Relaxed structures from a DFT study of interstitial Mn in C (Fd-3m)

They can include metastable forms and reference structures, such as a clean host or a free molecule. Learned potentials proposed many of the starting structures, and made any amorphous part.

A periodic cell (C128Mn, charge +3), relaxed in r2SCAN with forces of up to 0.23 eV/Å left:
129
Lattice="7.1195 -7.1195 0 7.1195 0 7.1195 0 -7.1195 7.1195" pbc="T T T"
C 3.096 -2.249 1.31
C 1.311 -0.466 1.31
C 6.696 -5.775 1.363
C 4.905 -3.985 1.363
C 7.546 -8.466 2.213
C 5.787 -6.673 2.231
C 4.008 -4.893 2.232
C 2.216 -3.133 2.213
C 2.993 -0.564 2.996
C 6.667 -7.568 3.111
C 4.898 -5.784 3.119
C 8.43 -5.801 3.09
C 3.112 -4.012 3.11
C 6.677 -4.003 3.121
C 1.312 -2.25 3.093
C 4.88 -2.248 3.09
C 7.582 -10.218 4.018
C 9.3 -8.499 3.983
C 5.787 -8.449 4.007
C 4.007 -6.673 4.005
C 7.553 -6.681 3.998
C 2.233 -4.893 4.007
C 5.785 -4.895 4.005
C 4 -3.127 3.998
C 10.085 -5.944 4.735
C 4.733 -0.596 4.729
C 6.696 -9.318 4.903
C 4.897 -7.56 4.894
C 8.43 -7.589 4.878
C 3.12 -5.784 4.895
C 6.67 -5.787 4.893
C 1.364 -3.985 4.903
C 4.894 -4.009 4.893
C 8.45 -4.015 4.893
C 3.091 -2.25 4.878
C 6.666 -2.229 4.893
C 7.643 -11.96 5.839
C 5.84 -10.157 5.839
C 9.354 -10.228 5.792
C 11.101 -8.472 5.768
C 4.008 -8.448 5.785
C 7.572 -8.445 5.792
C 2.233 -6.673 5.786
C 5.784 -6.675 5.784
C 9.33 -6.698 5.77
C 4.006 -4.895 5.783
C 7.561 -4.9 5.779
C 5.781 -3.119 5.779
C 6.716 -11.085 6.713
C 4.904 -9.316 6.695
C 8.469 -9.331 6.682
C 3.113 -7.569 6.666
C 6.678 -7.558 6.676
C 10.242 -7.558 6.664
C 1.364 -5.777 6.694
C 4.893 -5.787 6.67
C 8.449 -5.787 6.664
C 3.122 -4.003 6.676
C 6.67 -4.009 6.669
C 10.207 -3.99 6.688
C 4.893 -2.229 6.663
C 8.447 -2.234 6.661
C 6.693 -0.468 6.69
C 12.068 -5.73 6.831
C 2.216 -8.465 7.546
C 7.581 -13.78 7.581
C 5.841 -11.96 7.642
C 9.354 -12.007 7.57
C 4.021 -10.219 7.58
C 7.591 -10.207 7.591
C 11.124 -10.235 7.564
C 12.893 -8.46 7.565
C 5.794 -8.444 7.571
C 9.354 -8.444 7.57
C 3.999 -6.681 7.552
C 7.565 -6.674 7.565
C 11.13 -6.67 7.588
C 5.781 -4.9 7.559
C 9.34 -4.907 7.565
C 7.558 -3.123 7.556
C 4.88 -7.589 8.429
C 3.091 -5.8 8.428
C 6.666 -5.786 8.449
C 4.893 -4.016 8.449
C 8.446 -4.018 8.445
C 6.664 -2.234 8.445
C 8.469 -11.117 8.468
C 6.683 -9.33 8.468
C 10.243 -9.341 8.457
C 8.46 -7.556 8.458
C 12.017 -7.567 8.463
C 10.235 -5.782 8.462
C 9.301 -13.815 9.299
C 11.1 -12.03 9.327
C 12.892 -10.234 9.338
C 3.984 -8.496 9.302
C 11.126 -8.451 9.347
C 5.774 -6.697 9.329
C 9.35 -6.672 9.347
C 7.567 -4.907 9.34
C 7.572 -12.006 9.354
C 5.793 -10.227 9.354
C 9.354 -10.229 9.353
C 7.57 -8.445 9.354
C 4.733 -5.949 10.083
C 10.242 -11.135 10.24
C 8.459 -9.34 10.242
C 12.017 -9.335 10.232
C 6.667 -7.557 10.241
C 10.238 -7.561 10.238
C 8.466 -5.783 10.232
C 6.692 -3.989 10.21
C 10.958 -13.971 10.948
C 9.329 -12.029 11.1
C 7.565 -10.234 11.125
C 11.13 -10.211 11.128
C 5.773 -8.47 11.102
C 9.349 -8.452 11.127
C 7.592 -6.669 11.129
C 13.096 -11.828 11.238
Mn 11.984 -12.94 11.979
C 10.235 -9.336 12.016
C 8.466 -7.566 12.016
C 12.068 -10.969 12.068
C 6.833 -5.734 12.065
C 9.34 -10.233 12.891
C 7.567 -8.459 12.892
C 13.096 -13.679 13.092
C 11.235 -11.827 13.091

A periodic cell (C128Mn, charge +1), relaxed in r2SCAN with forces of up to 0.24 eV/Å left:
129
Lattice="7.1195 -7.1195 0 7.1195 0 7.1195 0 -7.1195 7.1195" pbc="T T T"
C 4.898 -3.995 1.347
C 3.112 -2.229 1.332
C 1.334 -0.449 1.336
C 6.694 -5.779 1.36
C 7.557 -8.459 2.226
C 5.789 -6.677 2.235
C 4.008 -4.895 2.229
C 2.22 -3.119 2.229
C 6.676 -7.565 3.119
C 4.898 -5.785 3.118
C 8.447 -5.783 3.108
C 3.116 -4.01 3.115
C 6.678 -4.005 3.116
C 4.903 -2.253 3.092
C 1.325 -2.231 3.117
C 3.037 -0.487 3.056
C 7.569 -10.226 4.012
C 5.782 -8.45 4.004
C 9.319 -8.466 4.001
C 4.005 -6.673 4.005
C 7.562 -6.671 4.005
C 2.228 -4.894 4.007
C 5.784 -4.895 4.004
C 4.003 -3.125 3.998
C 4.798 -0.613 4.723
C 6.676 -9.334 4.897
C 4.896 -7.561 4.893
C 8.454 -7.554 4.894
C 3.119 -5.784 4.895
C 6.674 -5.782 4.894
C 1.35 -3.993 4.901
C 4.896 -4.008 4.892
C 8.432 -3.986 4.889
C 3.097 -2.245 4.887
C 6.686 -2.235 4.891
C 10.079 -5.626 5
C 7.613 -11.979 5.815
C 5.776 -10.207 5.799
C 9.345 -10.233 5.782
C 11.104 -8.478 5.751
C 4.002 -8.447 5.782
C 7.567 -8.446 5.784
C 2.231 -6.674 5.787
C 5.785 -6.673 5.782
C 9.323 -6.647 5.803
C 4.006 -4.895 5.783
C 7.555 -4.89 5.786
C 5.785 -3.117 5.779
C 6.68 -11.108 6.685
C 4.892 -9.332 6.683
C 8.462 -9.336 6.671
C 3.116 -7.564 6.673
C 6.678 -7.56 6.671
C 10.25 -7.551 6.657
C 1.358 -5.779 6.69
C 4.897 -5.785 6.671
C 8.438 -5.779 6.692
C 3.119 -4.004 6.671
C 6.671 -4.004 6.674
C 10.203 -3.947 6.744
C 4.896 -2.227 6.661
C 8.451 -2.223 6.677
C 6.726 -0.502 6.705
C 12.154 -5.871 6.84
C 7.591 -13.795 7.589
C 5.802 -11.984 7.608
C 9.351 -12.012 7.566
C 4.003 -10.218 7.585
C 7.571 -10.222 7.566
C 11.125 -10.235 7.557
C 2.223 -8.455 7.563
C 5.789 -8.458 7.554
C 12.904 -8.474 7.572
C 9.355 -8.445 7.555
C 4.006 -6.679 7.555
C 7.567 -6.672 7.564
C 11.148 -6.696 7.591
C 5.786 -4.898 7.561
C 9.334 -4.893 7.587
C 7.561 -3.12 7.568
C 10.24 -9.342 8.447
C 4.903 -7.584 8.427
C 8.465 -7.561 8.449
C 3.104 -5.792 8.439
C 6.687 -5.791 8.442
C 4.894 -4.012 8.447
C 8.459 -11.121 8.453
C 6.68 -9.342 8.453
C 12.021 -7.583 8.474
C 10.245 -5.786 8.46
C 8.45 -4.008 8.464
C 6.671 -2.234 8.457
C 9.319 -13.797 9.327
C 11.109 -12.035 9.321
C 5.789 -10.242 9.339
C 9.348 -10.232 9.336
C 12.895 -10.235 9.339
C 4.001 -8.484 9.311
C 7.578 -8.455 9.339
C 11.127 -8.456 9.343
C 5.819 -6.703 9.296
C 9.35 -6.674 9.345
C 7.568 -4.902 9.343
C 7.57 -12.011 9.351
C 4.866 -5.893 10.091
C 10.232 -11.126 10.224
C 8.461 -9.344 10.231
C 12.012 -9.333 10.223
C 6.691 -7.573 10.23
C 10.239 -7.563 10.233
C 8.463 -5.786 10.238
C 6.691 -3.991 10.22
C 4.058 -6.927 10.883
C 9.307 -11.996 11.102
C 12.98 -11.934 11.108
C 7.561 -10.23 11.122
C 11.103 -10.191 11.095
C 5.815 -8.5 11.101
C 9.342 -8.447 11.122
C 7.583 -6.683 11.136
Mn 11.953 -12.973 12.05
C 11.967 -10.993 12.015
C 10.222 -9.323 12.009
C 8.465 -7.57 12.018
C 6.803 -5.773 12.081
C 10.905 -11.82 12.878
C 9.32 -10.206 12.906
C 7.578 -8.472 12.905
C 13.097 -13.737 13.137

A periodic cell (C128Mn, charge +1, net moment 2 μB), relaxed in r2SCAN with forces of up to 0.26 eV/Å left:
129
Lattice="7.1195 -7.1195 0 7.1195 0 7.1195 0 -7.1195 7.1195" pbc="T T T"
C 3.103 -2.236 1.324
C 1.317 -0.446 1.328
C 6.688 -5.777 1.358
C 4.897 -3.99 1.355
C 7.548 -8.457 2.223
C 5.786 -6.671 2.233
C 4.004 -4.893 2.232
C 2.214 -3.12 2.227
C 2.999 -0.527 3.032
C 6.675 -7.56 3.119
C 4.897 -5.782 3.12
C 8.46 -5.787 3.125
C 3.112 -4.01 3.115
C 6.683 -4.006 3.12
C 4.902 -2.265 3.084
C 1.318 -2.232 3.114
C 7.576 -10.216 4.01
C 9.306 -8.479 3.992
C 5.786 -8.446 4.008
C 4.006 -6.672 4.007
C 7.565 -6.67 4.009
C 2.227 -4.893 4.008
C 5.787 -4.895 4.007
C 4.001 -3.13 3.996
C 4.783 -0.657 4.69
C 6.688 -9.321 4.902
C 4.897 -7.559 4.896
C 8.46 -7.553 4.892
C 3.118 -5.783 4.896
C 6.677 -5.782 4.898
C 1.352 -3.989 4.902
C 4.896 -4.009 4.893
C 8.445 -3.988 4.901
C 3.089 -2.251 4.883
C 6.688 -2.237 4.89
C 10.139 -5.647 5.033
C 11.097 -8.487 5.743
C 7.617 -11.971 5.827
C 5.797 -10.182 5.822
C 9.346 -10.234 5.786
C 4.004 -8.447 5.785
C 7.576 -8.438 5.787
C 2.227 -6.671 5.786
C 5.787 -6.672 5.785
C 9.34 -6.655 5.801
C 4.006 -4.895 5.784
C 7.561 -4.89 5.789
C 5.785 -3.118 5.779
C 6.687 -11.1 6.698
C 4.896 -9.324 6.69
C 8.466 -9.335 6.676
C 3.112 -7.565 6.669
C 6.683 -7.558 6.673
C 10.25 -7.554 6.659
C 1.352 -5.777 6.69
C 4.896 -5.786 6.671
C 8.444 -5.778 6.692
C 3.119 -4.005 6.674
C 6.67 -4.004 6.675
C 10.201 -3.937 6.742
C 4.894 -2.226 6.659
C 8.442 -2.214 6.676
C 6.695 -0.456 6.699
C 12.036 -5.748 6.796
C 4 -6.683 7.549
C 7.576 -13.789 7.582
C 5.797 -11.976 7.616
C 9.346 -12.013 7.564
C 4 -10.212 7.587
C 7.578 -10.22 7.577
C 11.126 -10.237 7.561
C 2.214 -8.452 7.56
C 5.792 -8.457 7.554
C 12.893 -8.455 7.564
C 9.359 -8.448 7.56
C 7.571 -6.67 7.564
C 11.128 -6.673 7.586
C 5.785 -4.899 7.562
C 9.328 -4.883 7.589
C 7.554 -3.114 7.566
C 4.901 -7.594 8.415
C 3.089 -5.796 8.429
C 6.688 -5.789 8.442
C 8.466 -11.122 8.463
C 6.684 -9.341 8.457
C 10.245 -9.344 8.454
C 8.468 -7.561 8.451
C 12.017 -7.565 8.464
C 10.231 -5.781 8.467
C 4.893 -4.02 8.454
C 8.442 -4.004 8.465
C 6.662 -2.227 8.452
C 9.305 -13.807 9.319
C 11.097 -12.054 9.312
C 5.792 -10.245 9.341
C 9.359 -10.238 9.349
C 12.894 -10.234 9.343
C 3.992 -8.504 9.295
C 7.582 -8.456 9.342
C 11.127 -8.451 9.347
C 5.82 -6.708 9.281
C 9.346 -6.672 9.349
C 7.562 -4.897 9.347
C 7.576 -12.011 9.36
C 4.784 -5.987 10.023
C 10.25 -11.138 10.244
C 8.467 -9.347 10.237
C 12.017 -9.334 10.233
C 6.69 -7.573 10.226
C 10.238 -7.562 10.237
C 8.46 -5.783 10.236
C 6.695 -3.98 10.224
C 4.048 -7.005 10.792
C 9.341 -11.998 11.143
C 7.571 -10.234 11.128
C 11.127 -10.212 11.125
C 5.819 -8.518 11.091
C 9.346 -8.45 11.127
C 7.579 -6.67 11.129
C 13.054 -11.842 11.213
Mn 11.951 -13.035 11.884
C 10.23 -9.332 12.018
C 8.46 -7.563 12.016
C 12.036 -11.003 12.05
C 6.796 -5.739 12.062
C 9.327 -10.21 12.915
C 7.563 -8.453 12.901
C 11.036 -11.894 13.023
C 13.059 -13.704 13.075

A periodic cell (C128Mn, charge -1, net moment 2 μB), relaxed in r2SCAN with forces of up to 0.21 eV/Å left:
129
Lattice="7.1195 -7.1195 0 7.1195 0 7.1195 0 -7.1195 7.1195" pbc="T T T"
C 4.906 -4 1.34
C 3.121 -2.242 1.323
C 6.714 -5.779 1.375
C 1.357 -0.458 1.353
C 7.565 -8.468 2.23
C 5.795 -6.677 2.235
C 4.01 -4.896 2.222
C 2.223 -3.126 2.223
C 6.677 -7.569 3.119
C 4.899 -5.785 3.115
C 8.44 -5.783 3.099
C 3.116 -4.013 3.113
C 6.673 -3.999 3.113
C 1.325 -2.242 3.119
C 4.895 -2.241 3.094
C 3.058 -0.468 3.057
C 7.557 -10.244 4.006
C 5.78 -8.452 3.999
C 9.32 -8.471 3.994
C 4.004 -6.671 4.003
C 7.559 -6.675 4.002
C 2.223 -4.896 4.009
C 5.783 -4.892 4.003
C 3.999 -3.121 3.998
C 4.758 -0.57 4.754
C 6.669 -9.346 4.89
C 4.893 -7.564 4.891
C 8.446 -7.568 4.892
C 3.118 -5.786 4.897
C 6.672 -5.784 4.892
C 10.119 -5.747 4.868
C 1.342 -4.001 4.903
C 4.893 -4.005 4.891
C 8.435 -3.994 4.883
C 3.096 -2.241 4.893
C 6.668 -2.222 4.894
C 7.625 -11.992 5.826
C 5.768 -10.231 5.769
C 9.338 -10.233 5.777
C 4 -8.452 5.779
C 7.558 -8.454 5.779
C 11.107 -8.468 5.762
C 2.237 -6.678 5.795
C 5.781 -6.674 5.78
C 9.328 -6.663 5.782
C 4.004 -4.892 5.782
C 7.558 -4.893 5.78
C 5.781 -3.114 5.78
C 6.683 -11.116 6.68
C 4.892 -9.346 6.668
C 8.458 -9.333 6.671
C 3.122 -7.569 6.675
C 6.673 -7.563 6.671
C 10.256 -7.546 6.66
C 1.378 -5.78 6.712
C 4.894 -5.784 6.669
C 8.449 -5.784 6.676
C 3.115 -3.999 6.67
C 6.672 -4.007 6.67
C 10.215 -3.99 6.67
C 4.897 -2.222 6.665
C 8.463 -2.243 6.673
C 6.767 -0.564 6.766
C 12.252 -5.897 6.864
C 11.122 -10.223 7.549
C 7.622 -13.823 7.621
C 5.827 -11.991 7.623
C 9.355 -12.01 7.571
C 4.006 -10.244 7.557
C 7.562 -10.217 7.561
C 2.231 -8.467 7.564
C 5.779 -8.454 7.558
C 12.921 -8.493 7.587
C 9.35 -8.435 7.555
C 4.003 -6.675 7.559
C 7.561 -6.669 7.561
C 11.177 -6.688 7.581
C 5.781 -4.893 7.557
C 9.348 -4.899 7.562
C 7.567 -3.129 7.566
C 8.452 -11.114 8.45
C 10.234 -9.331 8.443
C 4.894 -7.568 8.445
C 3.101 -5.782 8.437
C 6.678 -5.784 8.447
C 10.254 -5.787 8.446
C 4.886 -3.993 8.432
C 6.674 -9.333 8.456
C 8.456 -7.553 8.453
C 12.027 -7.585 8.47
C 8.458 -4.021 8.456
C 6.675 -2.243 8.46
C 9.328 -13.801 9.328
C 11.083 -12.004 9.295
C 5.778 -10.233 9.338
C 9.33 -10.218 9.33
C 12.905 -10.221 9.324
C 3.994 -8.471 9.319
C 7.556 -8.436 9.348
C 11.127 -8.446 9.338
C 5.782 -6.662 9.328
C 9.347 -6.667 9.346
C 7.562 -4.899 9.349
C 7.571 -12.01 9.354
C 4.871 -5.745 10.117
C 10.21 -11.107 10.207
C 8.445 -9.332 10.231
C 12.004 -9.323 10.212
C 10.235 -7.56 10.232
C 6.67 -3.989 10.214
C 6.664 -7.547 10.253
C 8.449 -5.788 10.252
C 12.765 -11.845 10.932
C 11.022 -13.906 11.023
C 9.297 -12.005 11.082
C 7.55 -10.224 11.122
C 11.082 -10.167 11.081
C 5.762 -8.469 11.105
C 9.339 -8.447 11.126
C 7.584 -6.69 11.177
C 11.945 -11.006 11.944
C 10.214 -9.322 12.001
C 8.473 -7.586 12.025
Mn 12.15 -13.005 12.146
C 6.868 -5.899 12.248
C 10.928 -11.845 12.767
C 9.325 -10.221 12.903
C 7.587 -8.495 12.921
C 13.241 -13.768 13.239

A periodic cell (C128Mn, charge -3), relaxed in r2SCAN with forces of up to 0.24 eV/Å left:
129
Lattice="7.1195 -7.1195 0 7.1195 0 7.1195 0 -7.1195 7.1195" pbc="T T T"
C 6.689 -5.784 1.341
C 4.899 -4.012 1.324
C 3.136 -2.224 1.325
C 1.35 -0.435 1.331
C 7.575 -8.445 2.217
C 5.784 -6.678 2.224
C 4.005 -4.897 2.218
C 2.239 -3.108 2.213
C 6.677 -7.56 3.112
C 4.897 -5.786 3.111
C 8.444 -5.786 3.105
C 3.127 -4.003 3.107
C 6.672 -4.006 3.112
C 1.354 -2.214 3.107
C 4.895 -2.224 3.111
C 3.085 -0.462 3.133
C 7.607 -10.193 3.975
C 9.322 -8.474 4
C 5.788 -8.45 4
C 4.005 -6.675 4.003
C 7.556 -6.678 4.002
C 2.236 -4.889 3.997
C 5.782 -4.895 4.003
C 4.001 -3.117 4.003
C 10.885 -6.866 4.139
C 6.695 -9.328 4.89
C 4.897 -7.565 4.893
C 8.427 -7.586 4.901
C 3.119 -5.784 4.891
C 6.671 -5.786 4.893
C 10.071 -5.818 4.935
C 1.36 -3.983 4.889
C 4.895 -4.005 4.893
C 8.443 -4.001 4.891
C 3.098 -2.248 4.901
C 6.671 -2.223 4.893
C 4.839 -0.564 4.948
C 7.586 -11.991 5.755
C 5.805 -10.223 5.76
C 9.345 -10.239 5.782
C 4.007 -8.459 5.782
C 7.556 -8.457 5.781
C 11.087 -8.518 5.815
C 2.226 -6.673 5.783
C 5.781 -6.676 5.786
C 9.268 -6.709 5.815
C 4.004 -4.896 5.785
C 7.555 -4.895 5.786
C 5.78 -3.117 5.786
C 12.808 -6.905 6.017
C 6.676 -11.134 6.658
C 4.899 -9.354 6.668
C 8.45 -9.351 6.678
C 3.122 -7.564 6.673
C 6.67 -7.569 6.678
C 10.214 -7.579 6.69
C 1.337 -5.782 6.667
C 4.896 -5.784 6.676
C 8.425 -5.793 6.695
C 3.115 -4.01 6.679
C 6.676 -4.002 6.668
C 10.191 -4.011 6.679
C 4.886 -2.249 6.694
C 8.457 -2.214 6.658
C 6.699 -0.493 6.701
C 12.086 -5.907 6.811
C 7.578 -13.8 7.565
C 5.792 -12.038 7.567
C 9.348 -12.022 7.569
C 4.003 -10.242 7.556
C 7.558 -10.243 7.562
C 11.129 -10.244 7.57
C 2.231 -8.452 7.559
C 5.775 -8.455 7.568
C 9.332 -8.464 7.577
C 12.913 -8.479 7.586
C 4.007 -6.674 7.572
C 7.554 -6.671 7.568
C 11.104 -6.69 7.604
C 5.788 -4.892 7.559
C 9.324 -4.891 7.576
C 7.573 -3.107 7.552
C 6.693 -5.78 8.44
C 4.904 -3.99 8.443
C 8.473 -4.001 8.437
C 6.683 -2.214 8.443
C 8.457 -11.129 8.458
C 10.235 -9.353 8.462
C 6.672 -9.346 8.456
C 4.9 -7.556 8.467
C 8.448 -7.565 8.461
C 12.007 -7.583 8.473
C 3.13 -5.786 8.469
C 10.225 -5.787 8.46
C 9.344 -13.798 9.346
C 7.564 -12.022 9.345
C 11.162 -12.005 9.35
C 5.774 -10.237 9.339
C 12.935 -10.195 9.306
C 4.001 -8.454 9.341
C 11.128 -8.457 9.35
C 9.349 -6.67 9.341
C 5.805 -6.644 9.341
C 7.607 -4.864 9.304
C 9.349 -10.245 9.356
C 7.554 -8.45 9.355
C 5.073 -5.632 10.143
C 6.785 -3.894 10.13
C 10.255 -11.139 10.247
C 8.453 -9.346 10.24
C 12.021 -9.328 10.215
C 10.234 -7.566 10.235
C 6.667 -7.544 10.249
C 8.48 -5.778 10.21
C 13.092 -11.827 10.947
C 9.32 -12.029 11.118
C 7.555 -10.235 11.128
C 11.156 -10.228 11.112
C 9.344 -8.454 11.13
C 5.765 -8.45 11.139
C 7.577 -6.639 11.107
C 12.178 -11.012 11.87
C 6.807 -5.61 11.853
C 10.241 -9.35 12.014
C 8.45 -7.554 12.01
Mn 12.062 -12.879 12.051
C 10.796 -12.041 12.939
C 9.327 -10.219 12.907
C 7.57 -8.457 12.904

A periodic cell (C128Mn, charge -3, net moment 2 μB), relaxed in r2SCAN with forces of up to 0.19 eV/Å left:
129
Lattice="7.1195 -7.1195 0 7.1195 0 7.1195 0 -7.1195 7.1195" pbc="T T T"
C 6.671 -5.784 1.33
C 4.896 -4.004 1.331
C 3.135 -2.217 1.326
C 1.343 -0.428 1.327
C 7.575 -8.441 2.213
C 5.781 -6.676 2.224
C 4.002 -4.897 2.224
C 2.239 -3.104 2.213
C 6.679 -7.557 3.109
C 4.896 -5.784 3.114
C 8.46 -5.786 3.121
C 3.126 -4.002 3.109
C 6.675 -4.007 3.115
C 1.356 -2.209 3.103
C 4.895 -2.226 3.112
C 3.092 -0.469 3.133
C 7.614 -10.185 3.969
C 9.328 -8.475 3.999
C 5.79 -8.445 3.999
C 4.004 -6.674 4.005
C 7.561 -6.679 4.006
C 2.235 -4.889 3.997
C 5.784 -4.896 4.006
C 4.002 -3.121 4.004
C 10.898 -6.908 4.176
C 6.699 -9.32 4.888
C 4.898 -7.563 4.893
C 8.431 -7.587 4.905
C 3.118 -5.783 4.891
C 6.677 -5.786 4.895
C 1.36 -3.981 4.887
C 4.895 -4.008 4.894
C 8.459 -4.009 4.895
C 3.096 -2.255 4.903
C 6.674 -2.226 4.894
C 10.111 -5.856 4.979
C 4.825 -0.59 4.952
C 7.579 -11.989 5.744
C 5.809 -10.217 5.747
C 9.341 -10.241 5.781
C 4.009 -8.457 5.782
C 7.558 -8.457 5.781
C 11.081 -8.536 5.824
C 2.22 -6.671 5.781
C 5.783 -6.676 5.785
C 9.263 -6.72 5.828
C 4.004 -4.898 5.785
C 7.562 -4.897 5.788
C 5.783 -3.12 5.787
C 12.723 -6.912 6.001
C 10.89 -5.056 6.003
C 6.662 -11.135 6.649
C 4.903 -9.351 6.665
C 8.445 -9.356 6.679
C 3.121 -7.56 6.67
C 6.673 -7.568 6.677
C 10.202 -7.6 6.707
C 1.327 -5.779 6.661
C 4.899 -5.784 6.674
C 8.429 -5.795 6.698
C 3.113 -4.011 6.677
C 6.68 -4.002 6.668
C 10.211 -4.016 6.694
C 4.886 -2.253 6.695
C 8.463 -2.216 6.656
C 6.658 -0.47 6.694
C 11.933 -5.841 6.796
C 7.558 -13.793 7.554
C 5.76 -12.028 7.561
C 9.343 -12.023 7.566
C 4.004 -10.231 7.559
C 7.551 -10.247 7.562
C 11.127 -10.243 7.567
C 5.776 -8.454 7.565
C 9.324 -8.476 7.585
C 12.909 -8.475 7.58
C 2.23 -8.448 7.557
C 4.008 -6.672 7.569
C 7.558 -6.672 7.567
C 11.082 -6.714 7.639
C 5.79 -4.891 7.556
C 9.328 -4.89 7.581
C 7.575 -3.103 7.55
C 6.699 -5.779 8.432
C 4.903 -3.981 8.433
C 8.476 -3.994 8.435
C 6.685 -2.207 8.436
C 8.453 -11.131 8.458
C 10.233 -9.358 8.467
C 6.67 -9.348 8.456
C 4.902 -7.553 8.464
C 8.444 -7.57 8.466
C 12.005 -7.585 8.476
C 3.13 -5.781 8.465
C 10.214 -5.795 8.48
C 9.352 -13.795 9.348
C 7.563 -12.022 9.347
C 11.167 -11.994 9.334
C 5.777 -10.236 9.345
C 12.939 -10.186 9.297
C 4.003 -8.449 9.342
C 9.342 -6.673 9.349
C 5.808 -6.638 9.331
C 7.613 -4.86 9.295
C 9.348 -10.25 9.36
C 7.55 -8.454 9.358
C 11.126 -8.456 9.35
C 5.093 -5.599 10.099
C 6.802 -3.878 10.111
C 10.265 -11.138 10.25
C 8.453 -9.349 10.241
C 12.022 -9.321 10.21
C 10.232 -7.567 10.239
C 6.663 -7.541 10.246
C 8.479 -5.779 10.209
C 13.114 -11.799 10.919
C 9.346 -12.032 11.147
C 7.562 -10.239 11.131
C 11.163 -10.219 11.104
C 5.765 -8.458 11.138
C 9.343 -8.456 11.132
C 7.579 -6.637 11.1
C 12.207 -10.988 11.832
C 6.822 -5.595 11.825
Mn 12.088 -12.85 11.953
C 10.248 -9.351 12.01
C 8.447 -7.552 12.008
C 9.349 -10.233 12.903
C 7.562 -8.448 12.902

A periodic cell (C128Mn, charge +2, net moment 3 μB), relaxed in r2SCAN with forces of up to 0.29 eV/Å left:
129
Lattice="7.1195 -7.1195 0 7.1195 0 7.1195 0 -7.1195 7.1195" pbc="T T T"
C 3.107 -2.243 1.324
C 1.316 -0.463 1.314
C 6.691 -5.786 1.355
C 4.905 -3.994 1.358
C 7.554 -8.465 2.22
C 5.785 -6.675 2.231
C 4.008 -4.893 2.233
C 2.221 -3.131 2.22
C 3.014 -0.567 3.019
C 6.669 -7.57 3.112
C 4.898 -5.785 3.12
C 8.423 -5.796 3.088
C 3.119 -4.008 3.116
C 6.677 -4.005 3.12
C 1.325 -2.244 3.106
C 4.89 -2.235 3.111
C 7.591 -10.212 4.013
C 9.309 -8.497 3.99
C 5.787 -8.449 4.008
C 4.007 -6.674 4.007
C 7.55 -6.682 3.998
C 2.235 -4.893 4.009
C 5.785 -4.895 4.006
C 4.006 -3.121 4.006
C 10.05 -5.918 4.741
C 6.699 -9.318 4.904
C 4.898 -7.562 4.896
C 8.431 -7.59 4.882
C 3.122 -5.785 4.897
C 6.672 -5.787 4.893
C 1.364 -3.991 4.904
C 4.898 -4.008 4.896
C 8.449 -4.008 4.894
C 3.113 -2.234 4.888
C 6.684 -2.238 4.898
C 4.926 -0.545 4.923
C 7.628 -11.992 5.833
C 5.839 -10.162 5.84
C 9.358 -10.227 5.792
C 11.119 -8.468 5.79
C 4.008 -8.45 5.785
C 7.569 -8.447 5.791
C 2.232 -6.675 5.785
C 5.785 -6.674 5.785
C 9.316 -6.702 5.767
C 4.007 -4.895 5.785
C 7.561 -4.898 5.782
C 5.786 -3.121 5.785
C 6.708 -11.105 6.706
C 4.905 -9.32 6.696
C 8.467 -9.335 6.681
C 3.114 -7.57 6.667
C 6.678 -7.56 6.677
C 10.242 -7.557 6.667
C 1.359 -5.784 6.691
C 4.895 -5.787 6.67
C 8.452 -5.785 6.667
C 3.122 -4.004 6.677
C 6.674 -4.011 6.673
C 10.214 -3.972 6.71
C 4.899 -2.237 6.682
C 8.455 -2.235 6.669
C 6.708 -0.472 6.706
C 12.05 -5.754 6.795
C 3.998 -6.682 7.549
C 7.573 -13.794 7.572
C 5.827 -11.996 7.62
C 9.345 -12.012 7.563
C 4.013 -10.215 7.588
C 7.584 -10.219 7.585
C 11.126 -10.236 7.568
C 2.221 -8.465 7.552
C 5.79 -8.451 7.568
C 12.904 -8.465 7.574
C 9.351 -8.446 7.568
C 7.564 -6.673 7.565
C 11.123 -6.67 7.585
C 5.782 -4.899 7.561
C 9.341 -4.903 7.569
C 7.562 -3.124 7.561
C 4.885 -7.594 8.426
C 3.087 -5.795 8.42
C 4.895 -4.011 8.449
C 8.464 -11.121 8.464
C 6.682 -9.336 8.466
C 10.242 -9.34 8.457
C 8.459 -7.558 8.458
C 12.018 -7.567 8.462
C 6.667 -5.786 8.451
C 10.234 -5.782 8.465
C 8.452 -4.016 8.45
C 6.671 -2.234 8.453
C 9.295 -13.813 9.297
C 7.562 -12.012 9.346
C 11.094 -12.018 9.302
C 12.9 -10.233 9.341
C 3.991 -8.498 9.311
C 11.126 -8.451 9.347
C 5.766 -6.706 9.311
C 9.348 -6.672 9.348
C 7.57 -4.902 9.341
C 5.791 -10.229 9.355
C 9.35 -10.228 9.35
C 7.568 -8.446 9.352
C 4.721 -5.945 10.034
C 10.238 -11.13 10.235
C 8.458 -9.34 10.24
C 12.019 -9.336 10.231
C 6.668 -7.555 10.241
C 10.239 -7.562 10.237
C 8.468 -5.78 10.233
C 6.712 -3.971 10.212
C 10.899 -13.898 10.883
C 9.305 -12.015 11.098
C 7.567 -10.236 11.125
C 11.129 -10.209 11.127
C 5.793 -8.471 11.12
C 9.347 -8.45 11.126
C 7.587 -6.666 11.124
C 13.127 -11.808 11.233
Mn 11.898 -12.846 11.85
C 10.234 -9.336 12.016
C 8.464 -7.566 12.017
C 12.073 -10.958 12.068
C 6.81 -5.743 12.054
C 9.342 -10.234 12.898
C 7.575 -8.465 12.903
C 12.988 -13.827 12.991
C 11.212 -11.834 13.105
